Relaxed structures: PtCo3Ge2Si2

Hydrostatic pressure was applied to PtCo3Ge2Si2. The atoms and the lattice relaxed at each pressure.

PtCo3Ge2Si2 (Pm), relaxed in LDA (VASP):
{"group": "Pm", "cell": {"a": 5.25, "b": 3.259, "c": 5.948, "beta": 90.1}, "sites": [["Co", "1a", 0.0036, 0, 0.1997], ["Co", "1a", 0.508, 0, 0.3013], ["Co", "1b", 0.495, 0.5, 0.701], ["Ge", "1b", 0.3178, 0.5, 0.0897], ["Ge", "1b", 0.8035, 0.5, 0.4127], ["Pt", "1b", 0.9938, 0.5, 0.801], ["Si", "1a", 0.2061, 0, 0.5591], ["Si", "1a", 0.6722, 0, 0.9353]]}

PtCo3Ge2Si2 (Pm), relaxed in rev-vdW-DF2 (CP2K):
{"group": "Pm", "cell": {"a": 5.332, "b": 3.334, "c": 6.039, "beta": 90.03}, "sites": [["Co", "1a", 0.0018, 0, 0.8], ["Co", "1a", 0.5053, 0, 0.6986], ["Co", "1b", 0.4962, 0.5, 0.2983], ["Ge", "1b", 0.3189, 0.5, 0.9113], ["Ge", "1b", 0.8034, 0.5, 0.5874], ["Pt", "1b", 0.9951, 0.5, 0.1999], ["Si", "1a", 0.2049, 0, 0.4385], ["Si", "1a", 0.6744, 0, 0.0661]]}

PtCo3Ge2Si2 (Pm), at 3 GPa, relaxed in r2SCAN (VASP):
{"group": "Pm", "cell": {"a": 5.272, "b": 3.248, "c": 5.995, "beta": 90.11}, "sites": [["Co", "1a", 0.0027, 0, 0.2012], ["Co", "1a", 0.5061, 0, 0.3016], ["Co", "1b", 0.4958, 0.5, 0.701], ["Ge", "1b", 0.3215, 0.5, 0.0852], ["Ge", "1b", 0.806, 0.5, 0.4156], ["Pt", "1b", 0.9948, 0.5, 0.8011], ["Si", "1a", 0.2018, 0, 0.557], ["Si", "1a", 0.6712, 0, 0.9374]]}

PtCo3Ge2Si2 (Pm), at 3 GPa, relaxed in PBEsol (Quantum ESPRESSO):
{"group": "Pm", "cell": {"a": 5.263, "b": 3.236, "c": 5.951, "beta": 90.15}, "sites": [["Co", "1a", 0.0041, 0, 0.1987], ["Co", "1a", 0.508, 0, 0.3032], ["Co", "1b", 0.4945, 0.5, 0.6996], ["Ge", "1b", 0.3202, 0.5, 0.0874], ["Ge", "1b", 0.8062, 0.5, 0.4145], ["Pt", "1b", 0.9934, 0.5, 0.8024], ["Si", "1a", 0.2027, 0, 0.5577], ["Si", "1a", 0.6709, 0, 0.9364]]}

PtCo3Ge2Si2 (Pm), at 3 GPa, relaxed in LDA (VASP):
{"group": "Pm", "cell": {"a": 5.236, "b": 3.235, "c": 5.922, "beta": 90.12}, "sites": [["Co", "1a", 0.004, 0, 0.1989], ["Co", "1a", 0.5085, 0, 0.3022], ["Co", "1b", 0.4945, 0.5, 0.7004], ["Ge", "1b", 0.3184, 0.5, 0.0896], ["Ge", "1b", 0.8043, 0.5, 0.413], ["Pt", "1b", 0.9933, 0.5, 0.8017], ["Si", "1a", 0.2056, 0, 0.5584], ["Si", "1a", 0.6714, 0, 0.9357]]}

PtCo3Ge2Si2 (Pm), at 3 GPa, relaxed in rev-vdW-DF2 (CP2K):
{"group": "Pm", "cell": {"a": 5.314, "b": 3.305, "c": 6.007, "beta": 90.01}, "sites": [["Co", "1a", 0.0023, 0, 0.1993], ["Co", "1a", 0.506, 0, 0.3024], ["Co", "1b", 0.4956, 0.5, 0.701], ["Ge", "1b", 0.3196, 0.5, 0.0885], ["Ge", "1b", 0.8043, 0.5, 0.413], ["Pt", "1b", 0.9945, 0.5, 0.801], ["Si", "1a", 0.2043, 0, 0.5606], ["Si", "1a", 0.6733, 0, 0.9343]]}

PtCo3Ge2Si2 (Pm), at 6 GPa, relaxed in r2SCAN (VASP):
{"group": "Pm", "cell": {"a": 5.256, "b": 3.226, "c": 5.969, "beta": 90.14}, "sites": [["Co", "1a", 0.0032, 0, 0.2005], ["Co", "1a", 0.5067, 0, 0.3024], ["Co", "1b", 0.4953, 0.5, 0.7003], ["Ge", "1b", 0.3218, 0.5, 0.0853], ["Ge", "1b", 0.8066, 0.5, 0.4158], ["Pt", "1b", 0.9943, 0.5, 0.8017], ["Si", "1a", 0.2015, 0, 0.5564], ["Si", "1a", 0.6705, 0, 0.9377]]}

PtCo3Ge2Si2 (Pm), at 6 GPa, relaxed in PBEsol (Quantum ESPRESSO):
{"group": "Pm", "cell": {"a": 5.248, "b": 3.213, "c": 5.925, "beta": 90.17}, "sites": [["Co", "1a", 0.0044, 0, 0.198], ["Co", "1a", 0.5085, 0, 0.304], ["Co", "1b", 0.4941, 0.5, 0.6991], ["Ge", "1b", 0.3207, 0.5, 0.0874], ["Ge", "1b", 0.8068, 0.5, 0.4147], ["Pt", "1b", 0.993, 0.5, 0.803], ["Si", "1a", 0.2024, 0, 0.557], ["Si", "1a", 0.6702, 0, 0.9368]]}

PtCo3Ge2Si2 (Pm), at 6 GPa, relaxed in LDA (VASP):
{"group": "Pm", "cell": {"a": 5.222, "b": 3.213, "c": 5.897, "beta": 90.15}, "sites": [["Co", "1a", 0.0043, 0, 0.1982], ["Co", "1a", 0.509, 0, 0.3031], ["Co", "1b", 0.4942, 0.5, 0.6998], ["Ge", "1b", 0.3188, 0.5, 0.0896], ["Ge", "1b", 0.805, 0.5, 0.4133], ["Pt", "1b", 0.993, 0.5, 0.8023], ["Si", "1a", 0.2051, 0, 0.5578], ["Si", "1a", 0.6706, 0, 0.936]]}

PtCo3Ge2Si2 (Pm), at 6 GPa, relaxed in rev-vdW-DF2 (CP2K):
{"group": "Pm", "cell": {"a": 5.297, "b": 3.279, "c": 5.979, "beta": 90.04}, "sites": [["Co", "1a", 0.0028, 0, 0.1986], ["Co", "1a", 0.5067, 0, 0.3032], ["Co", "1b", 0.4951, 0.5, 0.7003], ["Ge", "1b", 0.3202, 0.5, 0.0884], ["Ge", "1b", 0.8051, 0.5, 0.4134], ["Pt", "1b", 0.994, 0.5, 0.8017], ["Si", "1a", 0.2038, 0, 0.5598], ["Si", "1a", 0.6724, 0, 0.9347]]}

PtCo3Ge2Si2 (Pm), at 12 GPa, relaxed in r2SCAN (VASP):
{"group": "Pm", "cell": {"a": 5.227, "b": 3.185, "c": 5.92, "beta": 90.18}, "sites": [["Co", "1a", 0.004, 0, 0.1991], ["Co", "1a", 0.5077, 0, 0.3038], ["Co", "1b", 0.4945, 0.5, 0.6992], ["Ge", "1b", 0.3224, 0.5, 0.0854], ["Ge", "1b", 0.8077, 0.5, 0.416], ["Pt", "1b", 0.9935, 0.5, 0.8028], ["Si", "1a", 0.201, 0, 0.5555], ["Si", "1a", 0.6691, 0, 0.9382]]}

PtCo3Ge2Si2 (Pm), at 12 GPa, relaxed in PBEsol (Quantum ESPRESSO):
{"group": "Pm", "cell": {"a": 5.221, "b": 3.172, "c": 5.88, "beta": 90.21}, "sites": [["Co", "1a", 0.005, 0, 0.1969], ["Co", "1a", 0.5093, 0, 0.3053], ["Co", "1b", 0.4934, 0.5, 0.6981], ["Ge", "1b", 0.3213, 0.5, 0.0873], ["Ge", "1b", 0.8079, 0.5, 0.4152], ["Pt", "1b", 0.9924, 0.5, 0.8039], ["Si", "1a", 0.2018, 0, 0.5559], ["Si", "1a", 0.6689, 0, 0.9374]]}

PtCo3Ge2Si2 (Pm), at 12 GPa, relaxed in LDA (VASP):
{"group": "Pm", "cell": {"a": 5.197, "b": 3.174, "c": 5.853, "beta": 90.19}, "sites": [["Co", "1a", 0.0049, 0, 0.1971], ["Co", "1a", 0.5097, 0, 0.3045], ["Co", "1b", 0.4935, 0.5, 0.6988], ["Ge", "1b", 0.3196, 0.5, 0.0895], ["Ge", "1b", 0.8061, 0.5, 0.4137], ["Pt", "1b", 0.9924, 0.5, 0.8032], ["Si", "1a", 0.2044, 0, 0.5567], ["Si", "1a", 0.6694, 0, 0.9366]]}

PtCo3Ge2Si2 (Pm), at 12 GPa, relaxed in rev-vdW-DF2 (CP2K):
{"group": "Pm", "cell": {"a": 5.266, "b": 3.233, "c": 5.927, "beta": 90.1}, "sites": [["Co", "1a", 0.0036, 0, 0.1974], ["Co", "1a", 0.5077, 0, 0.3047], ["Co", "1b", 0.4942, 0.5, 0.6991], ["Ge", "1b", 0.3211, 0.5, 0.0881], ["Ge", "1b", 0.8065, 0.5, 0.4139], ["Pt", "1b", 0.9931, 0.5, 0.8029], ["Si", "1a", 0.2029, 0, 0.5584], ["Si", "1a", 0.6708, 0, 0.9354]]}
